Relaxed structures from a DFT study of interstitial Cr in InN (P63mc)

They can include metastable forms and reference structures, such as a clean host or a free molecule. Learned potentials proposed many of the starting structures, and made any amorphous part.

A periodic cell (CrIn70N70, charge +3, atomic moments summing to 2.6 μB), relaxed in r2SCAN:
141
Lattice="10.6423 6.1444 -5.7219 3.5474 12.2887 5.7219 12.4161 -3.0722 5.7219" pbc="T T T"
N 8.906 5.143 -3.587
N 12.458 5.13 -3.583
N 10.63 8.204 -3.577
In 7.116 4.149 -2.931
In 10.663 4.099 -2.885
In 8.876 7.179 -2.861
In 12.376 7.173 -2.87
N 7.109 4.221 -0.751
N 1.769 1.023 -0.707
N 10.658 4.086 -0.716
N 14.225 4.11 -0.749
N 8.888 7.184 -0.698
N 12.412 7.161 -0.706
N 10.653 10.242 -0.669
N 14.189 10.228 -0.685
N 12.415 13.304 -0.677
N 17.743 4.085 -0.638
N 15.964 7.17 -0.642
In 7.1 2.219 -0.223
In 3.538 2.044 -0.008
In 10.654 2.048 -0.014
In 14.2 2.057 -0.025
In 5.295 5.145 -0.017
In 12.433 5.115 -0.025
In 15.964 5.116 0.031
In 19.518 5.121 0.04
In 8.918 5.154 -0.019
In 7.098 8.18 -0.022
In 10.652 8.198 0.007
In 14.161 8.189 0.017
In 17.745 8.192 0.039
In 15.977 11.242 -0.034
In 8.875 11.261 0.01
In 12.423 11.264 0.013
In 14.19 14.332 -0.021
Cr 7.098 -0.02 1.285
N 5.52 -0.918 2.046
N 7.101 1.808 2.045
N 10.691 2.069 2.15
N 14.206 2.056 2.141
N 8.871 5.073 2.149
N 12.436 5.122 2.142
N 7.089 8.149 2.146
N 19.52 11.241 2.145
N 16.008 11.28 2.133
N 17.773 14.361 2.139
N 3.502 2.067 2.159
N 17.728 2.053 2.172
N 1.765 5.121 2.169
N 5.328 5.067 2.153
N 15.963 5.115 2.176
N 19.509 5.12 2.19
N 10.639 8.178 2.183
N 14.194 8.174 2.169
N 17.74 8.185 2.189
N 21.29 8.191 2.198
N 8.855 11.25 2.209
N 12.434 11.253 2.21
N 10.647 14.349 2.205
N 14.204 14.34 2.157
In 7.102 4.078 2.827
In 5.312 7.144 2.839
In 8.862 7.145 2.847
In 7.04 10.202 2.772
In 10.645 10.226 2.845
In 14.254 10.223 2.786
In 8.861 13.314 2.84
In 12.434 13.319 2.833
In 15.981 13.323 2.836
In 17.754 16.39 2.822
In 12.456 1.035 2.857
In 15.962 1.023 2.858
In 3.522 4.112 2.868
In 10.679 4.114 2.857
In 14.194 4.092 2.867
In 17.732 4.098 2.866
In 12.421 7.159 2.86
In 15.967 7.156 2.865
In 19.518 7.168 2.881
In 23.061 7.166 2.88
In 17.755 10.235 2.858
In 21.289 10.236 2.879
In 19.499 13.268 2.852
In 5.183 1.101 2.976
In 9.016 1.104 2.984
N 10.616 -2.026 4.977
N 12.42 1.028 5.019
N 15.965 1.01 5.026
N 7.109 4.056 4.977
N 10.654 4.088 5.019
N 14.188 4.088 5.029
N 17.732 4.104 5.028
N 5.306 7.138 5.005
N 15.974 7.147 5.026
N 8.874 7.156 5.015
N 12.411 7.168 5.027
N 3.518 10.233 5.007
N 6.977 10.165 4.957
N 14.318 10.176 4.967
N 17.769 10.236 5.021
N 15.97 13.319 5.005
N 19.509 13.304 5.016
N 23.053 13.308 5.037
N 8.888 1.03 5.09
N 19.52 7.166 5.05
N 21.299 10.237 5.052
N 10.646 10.284 5.084
N 8.903 13.289 5.069
N 12.391 13.29 5.061
In 8.707 11.171 5.488
In 12.583 11.176 5.49
In 12.407 -1.014 5.7
In 14.192 2.045 5.724
In 8.88 5.101 5.7
In 12.42 5.116 5.725
In 15.959 5.111 5.722
In 7.077 8.135 5.693
In 14.205 8.145 5.705
In 10.64 8.184 5.715
In 17.734 8.19 5.699
In 5.267 11.268 5.693
In 16.026 11.28 5.702
In 19.526 11.261 5.726
In 23.068 11.261 5.733
In 21.274 14.303 5.742
In 24.822 14.352 5.689
In 10.681 2.065 5.767
N 12.224 11.375 7.772
N 12.418 5.103 7.892
N 15.956 5.111 7.893
N 10.641 8.132 7.881
N 14.153 8.217 7.875
N 17.702 8.198 7.867
N 15.93 11.28 7.87
N 19.5 11.26 7.901
In 14.181 10.248 8.548
In 14.186 4.087 8.592
In 12.423 7.13 8.589
In 15.943 7.166 8.562
In 17.719 10.235 8.568
In 10.646 10.068 8.703

A periodic cell (CrIn36N36, charge +3, atomic moments summing to 2.6 μB), relaxed in r2SCAN:
73
Lattice="10.6423 0 0 5.3212 9.2165 0 0 0 11.4437" pbc="T T T"
Cr 8.925 9.196 1.066
N 3.579 1.836 2.012
N 7.3 8.286 2.008
N 10.499 8.286 2.014
N 7.135 2.053 2.139
N 10.649 2.05 2.133
N 5.356 5.103 2.122
N 8.89 5.091 2.137
N 12.427 5.103 2.126
N 14.213 8.2 2.125
In 3.571 4.065 2.794
In 5.356 7.166 2.793
In 12.431 7.163 2.8
In 8.892 1.039 2.851
In 1.7 1.069 2.939
In 7.133 4.081 2.855
In 10.647 4.077 2.851
In 8.894 7.043 2.949
In 5.449 1.073 2.951
N 3.571 4.055 4.943
N 5.375 7.182 4.941
N 12.409 7.18 4.947
N 8.887 1.041 5.005
N 7.135 4.079 5.011
N 10.648 4.084 5.005
N 1.792 1.021 5.061
N 5.343 1.018 5.067
N 8.893 7.161 5.066
In 5.353 5.112 5.617
In 12.432 5.108 5.617
In 14.215 8.2 5.617
In 3.569 2.043 5.745
In 7.127 2.049 5.747
In 10.649 2.054 5.737
In 8.892 5.1 5.743
In 7.118 8.188 5.746
In 10.668 8.186 5.752
N 5.349 5.101 7.78
N 12.416 5.098 7.781
N 14.206 8.199 7.781
N 3.561 2.042 7.925
N 7.089 2.029 7.917
N 10.655 2.038 7.906
N 8.879 5.124 7.914
N 7.104 8.18 7.927
N 10.665 8.176 7.933
In 3.562 4.137 8.45
In 12.483 7.126 8.448
In 8.877 1.003 8.548
In 7.097 4.09 8.549
In 10.662 4.095 8.548
In 5.291 7.13 8.453
In 1.779 1.02 8.569
In 5.326 1.009 8.595
In 8.882 7.162 8.585
N 3.57 4.227 10.625
N 5.234 7.098 10.628
N 12.571 7.083 10.624
N 8.879 1.023 10.722
N 7.117 4.085 10.723
N 10.656 4.099 10.723
N 1.856 0.984 10.812
N 8.892 7.275 10.849
N 5.236 0.955 10.863
In 3.546 2.274 11.22
In 6.916 8.093 11.213
In 10.881 8.057 11.21
In 7.1 2.038 11.427
In 10.654 2.049 11.418
In 5.362 5.106 11.403
In 8.884 5.126 11.425
In 12.42 5.098 11.409
In 14.218 8.213 11.405

A periodic cell (CrIn36N36, charge +4, net moment 2 μB), relaxed in HSE06:
73
Lattice="10.6423 0 0 5.3212 9.2165 0 0 0 11.4437" pbc="T T T"
In 7.232 1.916 0.243
In 5.283 5.296 0.246
N 3.562 2.047 2.123
N 10.656 2.034 2.116
N 12.452 5.117 2.066
N 7.098 8.197 2.119
N 10.666 8.21 2.067
N 14.21 8.194 2.126
N 8.903 5.132 2.177
N 7.121 2.006 2.372
N 5.307 5.149 2.374
In 7.127 4.104 2.683
In 1.782 1.02 2.813
In 5.281 0.988 2.849
In 10.694 4.074 2.76
In 8.884 7.211 2.762
In 12.435 7.17 2.779
In 8.952 0.981 2.886
In 3.504 4.065 2.85
In 5.333 7.248 2.889
N 10.694 4.059 4.93
N 8.87 7.221 4.933
N 1.762 1.008 4.981
N 5.284 0.996 5.021
N 3.512 4.064 5.021
N 12.434 7.17 4.958
N 8.899 1 5.05
N 5.323 7.195 5.052
N 7.119 4.102 5.405
In 7.084 1.917 5.548
In 9.041 5.212 5.478
In 12.4 5.141 5.641
In 5.209 5.164 5.552
In 10.66 8.156 5.644
In 3.51 2.018 5.672
In 10.663 2.043 5.697
In 7.107 8.202 5.699
In 14.182 8.18 5.733
Cr 7.228 4.161 7.315
N 8.749 5.042 7.739
N 3.515 2.019 7.84
N 12.336 5.136 7.816
N 10.624 8.101 7.817
N 10.616 2.038 7.859
N 7.044 2.322 7.9
N 5.537 4.927 7.898
N 7.082 8.161 7.86
N 14.199 8.189 7.897
In 5.222 0.882 8.431
In 3.381 4.066 8.429
In 10.586 4.06 8.539
In 8.816 7.125 8.542
In 1.73 0.99 8.554
In 8.854 1.054 8.573
In 5.348 7.128 8.575
In 12.425 7.165 8.554
In 5.976 3.446 9.563
N 5.422 1.194 10.612
N 3.753 4.086 10.611
N 1.811 1.038 10.706
N 8.899 1.033 10.728
N 10.665 4.11 10.689
N 5.351 7.179 10.731
N 8.898 7.172 10.692
N 12.451 7.181 10.702
N 7.046 4.061 11.224
In 3.56 2.048 11.415
In 10.684 2.055 11.402
In 8.906 5.136 11.417
In 12.458 5.13 11.352
In 7.127 8.216 11.405
In 10.678 8.213 11.353
In 14.222 8.204 11.404

A periodic cell (CrIn36N36, charge +3, net moment 3 μB), relaxed in HSE06:
73
Lattice="10.6423 0 0 5.3212 9.2165 0 0 0 11.4437" pbc="T T T"
Cr 5.316 9.203 1.607
N 10.644 1.836 2.087
N 3.581 2.063 2.134
N 7.065 2.066 2.135
N 5.326 5.077 2.133
N 8.865 5.114 2.14
N 12.427 5.112 2.139
N 10.645 8.198 2.138
N 6.918 8.292 2.091
N 14.366 8.29 2.092
In 10.645 4.106 2.825
In 8.883 7.159 2.825
In 12.407 7.159 2.826
In 5.322 1.03 2.854
In 3.557 4.088 2.854
In 7.093 4.091 2.857
In 1.955 1.127 3.037
In 8.686 1.132 3.043
In 5.327 6.946 3.045
N 5.328 1.034 5.007
N 3.561 4.096 5.009
N 7.095 4.096 5.012
N 10.649 4.081 4.967
N 8.858 7.181 4.966
N 12.439 7.181 4.967
N 1.796 1.037 5.116
N 8.858 1.038 5.12
N 5.328 7.15 5.121
In 8.871 5.122 5.676
In 12.429 5.121 5.675
In 10.649 8.203 5.675
In 3.593 2.075 5.769
In 7.061 2.075 5.772
In 10.649 2.073 5.755
In 5.328 5.076 5.775
In 7.119 8.187 5.754
In 14.179 8.186 5.755
N 8.864 5.114 7.837
N 12.423 5.113 7.836
N 10.642 8.198 7.836
N 3.562 2.054 7.908
N 7.081 2.054 7.911
N 10.643 2.058 7.908
N 5.323 5.102 7.915
N 7.106 8.184 7.907
N 14.181 8.184 7.909
In 1.789 1.03 8.53
In 8.856 1.03 8.531
In 10.643 4.128 8.521
In 8.899 7.149 8.52
In 12.386 7.148 8.516
In 5.323 7.152 8.532
In 5.321 1.012 8.579
In 3.539 4.098 8.58
In 7.106 4.099 8.581
N 1.781 1.024 10.723
N 5.33 1.025 10.746
N 8.88 1.025 10.726
N 3.555 4.099 10.746
N 7.104 4.099 10.747
N 10.65 4.152 10.705
N 8.925 7.14 10.703
N 12.373 7.14 10.7
N 5.33 7.176 10.729
In 10.653 2.129 11.221
In 7.177 8.156 11.219
In 14.122 8.152 11.209
In 3.558 2.052 11.403
In 7.101 2.052 11.404
In 5.33 5.121 11.403
In 8.866 5.115 11.411
In 12.435 5.114 11.408
In 10.65 8.209 11.407

A periodic cell (CrIn36N36, charge +2, net moment 4 μB), relaxed in HSE06:
73
Lattice="10.6423 0 0 5.3212 9.2165 0 0 0 11.4437" pbc="T T T"
Cr 10.662 0.044 1.575
N 10.635 1.979 2.115
N 3.581 2.078 2.147
N 7.056 2.079 2.143
N 5.321 5.086 2.141
N 8.861 5.128 2.145
N 12.42 5.132 2.148
N 7.007 8.243 2.119
N 10.643 8.205 2.15
N 14.307 8.266 2.131
In 10.634 4.107 2.825
In 8.859 7.174 2.825
In 12.421 7.181 2.827
In 5.319 1.034 2.858
In 3.546 4.107 2.858
In 7.094 4.107 2.856
In 1.941 1.125 3.024
In 8.695 1.118 3.015
In 5.314 6.992 3.008
N 5.325 1.046 5.017
N 3.557 4.108 5.017
N 7.096 4.11 5.016
N 10.65 4.105 4.985
N 8.866 7.193 4.983
N 12.437 7.195 4.98
N 1.794 1.05 5.115
N 8.858 1.053 5.109
N 5.329 7.164 5.107
In 10.646 2.089 5.747
In 8.872 5.138 5.681
In 12.425 5.14 5.682
In 7.117 8.197 5.747
In 10.65 8.211 5.683
In 14.184 8.201 5.745
In 3.585 2.084 5.769
In 7.065 2.086 5.764
In 5.327 5.097 5.762
N 8.859 5.128 7.845
N 12.423 5.131 7.846
N 10.644 8.209 7.848
N 3.551 2.061 7.915
N 7.078 2.064 7.909
N 10.64 2.069 7.906
N 5.318 5.111 7.907
N 7.101 8.197 7.904
N 14.183 8.199 7.9
In 8.855 1.039 8.542
In 10.641 4.139 8.521
In 5.319 7.163 8.539
In 8.892 7.165 8.525
In 12.395 7.168 8.531
In 1.776 1.036 8.553
In 5.317 1.024 8.584
In 3.536 4.109 8.584
In 7.101 4.11 8.582
N 1.763 1.031 10.747
N 8.868 1.041 10.725
N 3.546 4.106 10.749
N 7.101 4.109 10.747
N 10.647 4.176 10.696
N 5.325 7.17 10.719
N 8.922 7.156 10.701
N 12.386 7.164 10.709
N 5.32 1.036 10.751
In 10.633 2.162 11.257
In 7.168 8.148 11.267
In 14.137 8.169 11.278
In 3.546 2.059 11.418
In 7.093 2.063 11.414
In 5.323 5.125 11.413
In 8.863 5.132 11.421
In 12.43 5.136 11.421
In 10.65 8.216 11.422

A periodic cell (CrIn36N36, charge +4, net moment 2 μB), relaxed in HSE06:
73
Lattice="10.6423 0 0 5.3212 9.2165 0 0 0 11.4437" pbc="T T T"
In 7.241 1.85 0.221
In 5.229 5.331 0.216
N 3.563 2.048 2.128
N 10.652 2.035 2.117
N 8.923 5.144 2.141
N 12.452 5.115 2.072
N 7.097 8.194 2.119
N 10.664 8.214 2.071
N 14.213 8.196 2.128
N 7.121 1.984 2.342
N 5.286 5.161 2.34
In 7.116 4.1 2.41
In 1.78 1.02 2.81
In 10.688 4.077 2.763
In 8.882 7.206 2.763
In 12.436 7.171 2.774
In 5.284 0.992 2.861
In 8.948 0.985 2.898
In 3.508 4.068 2.859
In 5.336 7.242 2.896
N 10.686 4.061 4.932
N 8.869 7.212 4.932
N 12.435 7.17 4.949
N 1.762 1.009 4.976
N 5.292 1.002 5.03
N 3.521 4.069 5.028
N 8.893 1.004 5.06
N 5.324 7.189 5.059
N 7.119 4.103 5.529
In 9.023 5.202 5.498
In 7.085 1.934 5.58
In 12.398 5.142 5.636
In 5.224 5.158 5.58
In 10.66 8.153 5.636
In 3.509 2.019 5.671
In 10.665 2.044 5.695
In 7.11 8.203 5.695
In 14.18 8.178 5.727
Cr 7.23 4.166 7.381
N 3.514 2.019 7.839
N 8.774 5.058 7.773
N 12.345 5.139 7.811
N 10.633 8.104 7.811
N 10.623 2.039 7.855
N 7.051 2.317 7.943
N 5.539 4.932 7.946
N 7.086 8.166 7.855
N 14.196 8.187 7.89
In 5.217 0.88 8.425
In 3.384 4.065 8.428
In 10.594 4.064 8.527
In 8.823 7.129 8.53
In 1.731 0.991 8.555
In 8.859 1.052 8.559
In 5.348 7.133 8.561
In 12.427 7.165 8.553
In 5.951 3.417 9.618
N 5.412 1.199 10.602
N 3.741 4.08 10.606
N 1.81 1.037 10.709
N 8.918 1.022 10.71
N 10.674 4.103 10.679
N 5.351 7.2 10.713
N 8.898 7.185 10.681
N 12.452 7.182 10.706
N 7.041 4.056 11.305
In 3.549 2.045 11.426
In 10.685 2.055 11.404
In 8.926 5.148 11.383
In 12.449 5.129 11.361
In 7.127 8.217 11.406
In 10.673 8.208 11.36
In 14.226 8.205 11.406

A periodic cell (CrIn36N36, charge +3, net moment 3 μB), relaxed in HSE06:
73
Lattice="10.6423 0 0 5.3212 9.2165 0 0 0 11.4437" pbc="T T T"
Cr 5.316 9.202 1.383
N 10.647 1.821 2.07
N 8.865 5.114 2.143
N 12.426 5.111 2.142
N 10.644 8.2 2.142
N 6.908 8.302 2.073
N 14.374 8.295 2.071
N 3.574 2.06 2.15
N 7.073 2.062 2.151
N 5.326 5.087 2.151
In 10.644 4.102 2.833
In 8.88 7.16 2.832
In 12.406 7.158 2.834
In 5.323 1.036 2.863
In 3.561 4.087 2.864
In 7.088 4.088 2.866
In 1.915 1.102 3.007
In 8.728 1.103 3.01
In 5.323 7 3.012
N 5.329 1.038 5.017
N 3.565 4.094 5.018
N 7.093 4.094 5.021
N 10.649 4.075 4.973
N 8.853 7.183 4.973
N 12.443 7.182 4.974
N 1.79 1.033 5.106
N 8.865 1.032 5.107
N 5.327 7.158 5.108
In 8.866 5.118 5.67
In 12.433 5.117 5.669
In 10.648 8.208 5.668
In 3.582 2.068 5.763
In 7.073 2.068 5.766
In 10.649 2.062 5.76
In 5.328 5.09 5.768
In 7.11 8.191 5.761
In 14.187 8.19 5.762
N 8.861 5.112 7.831
N 12.426 5.11 7.83
N 10.642 8.201 7.829
N 3.555 2.049 7.915
N 7.091 2.049 7.918
N 10.644 2.054 7.925
N 5.323 5.113 7.92
N 7.104 8.185 7.926
N 14.182 8.184 7.928
In 10.643 4.133 8.503
In 8.905 7.145 8.502
In 12.38 7.144 8.499
In 1.786 1.028 8.556
In 5.322 1.015 8.578
In 8.861 1.028 8.559
In 3.543 4.097 8.578
In 7.103 4.098 8.58
In 5.323 7.156 8.561
N 5.331 1.026 10.748
N 3.557 4.101 10.748
N 7.103 4.1 10.749
N 10.649 4.177 10.688
N 8.946 7.127 10.687
N 12.35 7.127 10.683
N 1.764 1.015 10.772
N 8.9 1.012 10.779
N 5.329 7.204 10.785
In 10.654 2.179 11.217
In 7.221 8.134 11.213
In 14.075 8.127 11.205
In 3.562 2.055 11.426
In 7.099 2.055 11.427
In 5.33 5.121 11.428
In 8.863 5.114 11.417
In 12.437 5.113 11.414
In 10.649 8.211 11.413

A periodic cell (CrIn36N36, charge +2, net moment 4 μB), relaxed in HSE06:
73
Lattice="10.6423 0 0 5.3212 9.2165 0 0 0 11.4437" pbc="T T T"
Cr 0.032 0.038 1.434
N 10.632 1.99 2.111
N 5.32 5.093 2.149
N 8.864 5.131 2.15
N 7.017 8.235 2.112
N 14.328 8.282 2.119
N 3.57 2.073 2.159
N 7.063 2.076 2.152
N 12.426 5.14 2.153
N 10.652 8.208 2.154
In 10.64 4.107 2.83
In 8.862 7.181 2.829
In 12.44 7.194 2.826
In 5.319 1.04 2.864
In 3.549 4.105 2.864
In 7.093 4.107 2.858
In 1.905 1.113 3.006
In 8.736 1.123 2.995
In 5.33 7.019 2.994
N 5.322 1.049 5.023
N 3.558 4.104 5.023
N 7.095 4.109 5.018
N 10.652 4.104 4.991
N 8.866 7.195 4.989
N 12.444 7.199 4.981
N 1.785 1.045 5.105
N 8.863 1.054 5.101
N 5.331 7.167 5.101
In 8.871 5.137 5.675
In 12.428 5.142 5.677
In 10.653 8.214 5.677
In 14.191 8.207 5.747
In 3.575 2.078 5.77
In 7.07 2.082 5.759
In 10.647 2.086 5.755
In 5.326 5.1 5.758
In 7.115 8.199 5.753
N 8.856 5.125 7.84
N 12.424 5.131 7.842
N 10.645 8.211 7.843
N 3.538 2.053 7.924
N 7.077 2.062 7.909
N 10.638 2.068 7.92
N 5.315 5.11 7.908
N 7.099 8.197 7.918
N 14.184 8.201 7.907
In 10.641 4.145 8.512
In 5.316 7.159 8.547
In 8.898 7.162 8.514
In 12.393 7.167 8.522
In 1.765 1.03 8.582
In 5.313 1.025 8.584
In 8.851 1.04 8.553
In 3.533 4.105 8.583
In 7.099 4.109 8.581
N 8.868 1.04 10.744
N 7.1 4.109 10.749
N 10.647 4.195 10.688
N 8.941 7.145 10.69
N 5.324 7.169 10.734
N 12.378 7.159 10.701
N 1.732 1.013 10.801
N 5.311 1.036 10.752
N 3.54 4.098 10.752
In 10.616 2.199 11.259
In 7.192 8.113 11.26
In 14.119 8.159 11.268
In 3.535 2.053 11.436
In 7.084 2.062 11.426
In 5.318 5.117 11.424
In 8.861 5.13 11.428
In 12.432 5.137 11.428
In 10.652 8.218 11.428

A periodic cell (CrIn36N36, charge +4, net moment 2 μB), relaxed in DD-RSH-CAM:
73
Lattice="10.6423 0 0 5.3212 9.2165 0 0 0 11.4437" pbc="T T T"
In 7.242 1.845 0.233
In 5.224 5.334 0.228
N 3.565 2.049 2.124
N 10.651 2.035 2.114
N 8.928 5.147 2.143
N 12.454 5.115 2.069
N 7.098 8.194 2.117
N 10.665 8.216 2.067
N 14.215 8.197 2.123
N 7.123 1.978 2.361
In 7.117 4.1 2.395
N 5.283 5.166 2.359
In 1.781 1.021 2.803
In 10.691 4.077 2.76
In 8.884 7.208 2.76
In 12.437 7.173 2.765
In 5.281 0.991 2.864
In 8.955 0.982 2.902
In 3.506 4.066 2.863
In 5.336 7.249 2.901
N 10.689 4.059 4.927
N 8.87 7.216 4.928
N 12.437 7.171 4.944
N 1.764 1.01 4.971
N 5.289 0.999 5.034
N 3.517 4.068 5.032
N 8.9 1 5.064
N 5.324 7.196 5.063
N 7.121 4.105 5.545
In 9.023 5.202 5.494
In 7.088 1.935 5.566
In 12.396 5.144 5.635
In 5.226 5.16 5.568
In 10.661 8.15 5.636
In 3.509 2.018 5.674
In 10.668 2.045 5.696
In 7.112 8.205 5.696
In 14.179 8.178 5.732
Cr 7.217 4.158 7.385
N 3.516 2.019 7.842
N 8.768 5.054 7.769
N 12.338 5.141 7.81
N 10.632 8.097 7.81
N 10.626 2.037 7.856
N 7.051 2.32 7.943
N 5.542 4.929 7.946
N 7.085 8.168 7.857
N 14.196 8.186 7.896
In 5.226 0.883 8.41
In 3.389 4.071 8.414
In 10.582 4.065 8.523
In 8.82 7.119 8.525
In 1.734 0.991 8.556
In 8.855 1.058 8.556
In 5.35 7.125 8.559
In 12.426 7.163 8.556
In 5.944 3.415 9.645
N 5.417 1.206 10.595
N 3.746 4.082 10.598
N 1.81 1.038 10.711
N 8.917 1.024 10.71
N 10.672 4.103 10.677
N 5.352 7.199 10.713
N 8.897 7.184 10.68
N 12.452 7.183 10.71
N 7.033 4.051 11.344
In 3.55 2.046 11.419
In 10.683 2.056 11.4
In 8.923 5.146 11.383
In 12.451 5.126 11.353
In 7.127 8.215 11.402
In 10.671 8.213 11.352
In 14.228 8.207 11.398

A periodic cell (CrIn36N36, charge +3, net moment 3 μB), relaxed in DD-RSH-CAM:
73
Lattice="10.6423 0 0 5.3212 9.2165 0 0 0 11.4437" pbc="T T T"
Cr 5.316 9.202 1.349
N 10.646 1.814 2.073
N 8.864 5.113 2.146
N 12.426 5.111 2.144
N 10.644 8.199 2.144
N 6.902 8.305 2.075
N 14.38 8.299 2.073
N 3.575 2.061 2.15
N 7.071 2.063 2.151
N 5.325 5.085 2.151
In 10.644 4.093 2.83
In 8.872 7.165 2.829
In 12.414 7.163 2.831
In 5.323 1.036 2.862
In 3.561 4.087 2.863
In 7.088 4.088 2.865
In 1.917 1.102 3.009
In 8.726 1.103 3.012
In 5.323 6.999 3.014
N 5.329 1.039 5.017
N 3.566 4.094 5.019
N 7.093 4.094 5.021
N 10.649 4.074 4.974
N 8.852 7.185 4.973
N 12.445 7.184 4.974
N 1.79 1.033 5.112
N 8.865 1.033 5.113
N 5.328 7.158 5.114
In 8.866 5.119 5.665
In 12.433 5.117 5.665
In 10.648 8.209 5.663
In 3.583 2.068 5.764
In 7.073 2.068 5.767
In 10.649 2.062 5.763
In 5.328 5.09 5.769
In 7.11 8.191 5.764
In 14.187 8.191 5.765
N 8.86 5.111 7.828
N 12.427 5.109 7.827
N 10.642 8.202 7.826
N 3.555 2.049 7.917
N 7.09 2.049 7.92
N 10.643 2.055 7.929
N 5.323 5.112 7.923
N 7.104 8.184 7.931
N 14.181 8.184 7.934
In 10.643 4.136 8.498
In 8.907 7.143 8.497
In 12.377 7.143 8.494
In 1.785 1.028 8.557
In 5.322 1.015 8.579
In 8.861 1.028 8.561
In 3.543 4.097 8.579
In 7.103 4.098 8.58
In 5.323 7.156 8.563
N 5.331 1.027 10.749
N 3.558 4.101 10.749
N 10.649 4.189 10.682
N 8.957 7.121 10.681
N 12.34 7.121 10.677
N 1.757 1.011 10.774
N 8.908 1.009 10.782
N 7.103 4.099 10.75
N 5.33 7.212 10.788
In 10.654 2.197 11.215
In 7.237 8.125 11.211
In 14.06 8.119 11.202
In 3.559 2.054 11.427
In 7.103 2.053 11.428
In 5.33 5.124 11.429
In 8.862 5.113 11.421
In 12.438 5.112 11.417
In 10.649 8.213 11.417

A periodic cell (CrIn36N36, charge +2, net moment 4 μB), relaxed in DD-RSH-CAM:
73
Lattice="10.6423 0 0 5.3212 9.2165 0 0 0 11.4437" pbc="T T T"
Cr 0.025 0.034 1.449
N 10.627 1.992 2.109
N 5.319 5.088 2.148
N 7.015 8.229 2.111
N 14.314 8.273 2.12
N 3.572 2.073 2.156
N 7.058 2.078 2.15
N 8.862 5.131 2.151
N 12.423 5.138 2.154
N 10.649 8.207 2.154
In 10.638 4.101 2.825
In 8.857 7.183 2.824
In 12.441 7.194 2.823
In 5.318 1.039 2.86
In 3.548 4.104 2.86
In 7.092 4.106 2.856
In 1.913 1.116 3.013
In 8.722 1.123 3.003
In 5.323 7.009 3
N 5.323 1.05 5.022
N 3.559 4.105 5.022
N 7.094 4.108 5.018
N 10.65 4.102 4.989
N 8.864 7.195 4.986
N 12.443 7.198 4.981
N 1.787 1.046 5.114
N 8.861 1.053 5.109
N 5.33 7.165 5.108
In 8.871 5.138 5.671
In 12.427 5.141 5.672
In 10.652 8.213 5.673
In 14.188 8.204 5.749
In 3.578 2.079 5.772
In 7.068 2.083 5.765
In 10.645 2.087 5.754
In 5.326 5.099 5.763
In 7.115 8.197 5.753
N 8.855 5.125 7.837
N 12.425 5.13 7.839
N 10.644 8.211 7.84
N 3.543 2.056 7.925
N 7.078 2.062 7.915
N 10.639 2.069 7.92
N 5.316 5.111 7.914
N 7.1 8.196 7.918
N 14.183 8.199 7.911
In 10.641 4.146 8.51
In 8.899 7.161 8.513
In 12.391 7.166 8.521
In 1.769 1.032 8.574
In 5.315 1.024 8.585
In 8.854 1.039 8.555
In 3.534 4.107 8.584
In 7.1 4.11 8.582
In 5.317 7.162 8.55
N 8.877 1.037 10.747
N 10.648 4.201 10.684
N 8.945 7.144 10.688
N 5.326 7.178 10.739
N 12.373 7.156 10.698
N 1.742 1.018 10.785
N 5.316 1.037 10.754
N 3.543 4.103 10.753
N 7.103 4.11 10.75
In 10.626 2.201 11.254
In 7.198 8.121 11.257
In 14.112 8.154 11.268
In 3.539 2.056 11.43
In 7.092 2.062 11.424
In 5.321 5.123 11.422
In 8.862 5.131 11.429
In 12.432 5.138 11.429
In 10.652 8.218 11.429

A periodic cell (CrIn36N36, charge +3, atomic moments summing to 2.6 μB), relaxed in r2SCAN:
73
Lattice="10.6423 0 0 5.3212 9.2165 0 0 0 11.4437" pbc="T T T"
Cr 5.316 9.199 1.374
N 10.646 1.818 2.072
N 3.575 2.061 2.144
N 7.072 2.063 2.144
N 5.326 5.086 2.144
N 8.866 5.114 2.143
N 12.426 5.11 2.141
N 10.645 8.2 2.141
N 6.908 8.3 2.077
N 14.374 8.294 2.075
In 10.644 4.092 2.829
In 8.873 7.164 2.828
In 12.412 7.162 2.83
In 5.323 1.037 2.858
In 3.561 4.087 2.86
In 7.089 4.089 2.861
In 1.917 1.102 3.012
In 8.727 1.103 3.014
In 5.323 6.998 3.017
N 5.328 1.04 5.013
N 3.566 4.094 5.015
N 7.092 4.094 5.017
N 10.649 4.074 4.973
N 8.851 7.185 4.972
N 12.443 7.183 4.973
N 1.787 1.032 5.115
N 8.866 1.032 5.116
N 5.327 7.159 5.117
In 8.866 5.119 5.666
In 12.433 5.117 5.665
In 10.648 8.209 5.663
In 3.583 2.069 5.763
In 7.072 2.07 5.767
In 10.648 2.064 5.766
In 5.329 5.089 5.769
In 7.111 8.19 5.768
In 14.185 8.19 5.769
N 8.86 5.112 7.827
N 12.427 5.109 7.826
N 10.641 8.202 7.824
N 3.555 2.049 7.915
N 7.09 2.049 7.919
N 10.643 2.053 7.931
N 5.323 5.112 7.922
N 7.103 8.185 7.933
N 14.183 8.185 7.936
In 10.642 4.133 8.499
In 8.905 7.145 8.499
In 12.379 7.144 8.495
In 1.786 1.029 8.562
In 5.322 1.014 8.576
In 8.859 1.029 8.566
In 3.542 4.098 8.576
In 7.103 4.098 8.578
In 5.323 7.155 8.568
N 5.332 1.027 10.744
N 3.558 4.101 10.744
N 7.103 4.1 10.745
N 10.649 4.181 10.684
N 8.951 7.124 10.682
N 12.346 7.125 10.679
N 1.768 1.016 10.775
N 8.899 1.013 10.783
N 5.329 7.203 10.789
In 10.655 2.18 11.224
In 7.224 8.133 11.22
In 14.074 8.127 11.212
In 3.563 2.057 11.422
In 7.1 2.055 11.423
In 5.331 5.121 11.424
In 8.862 5.113 11.418
In 12.439 5.112 11.414
In 10.649 8.214 11.414
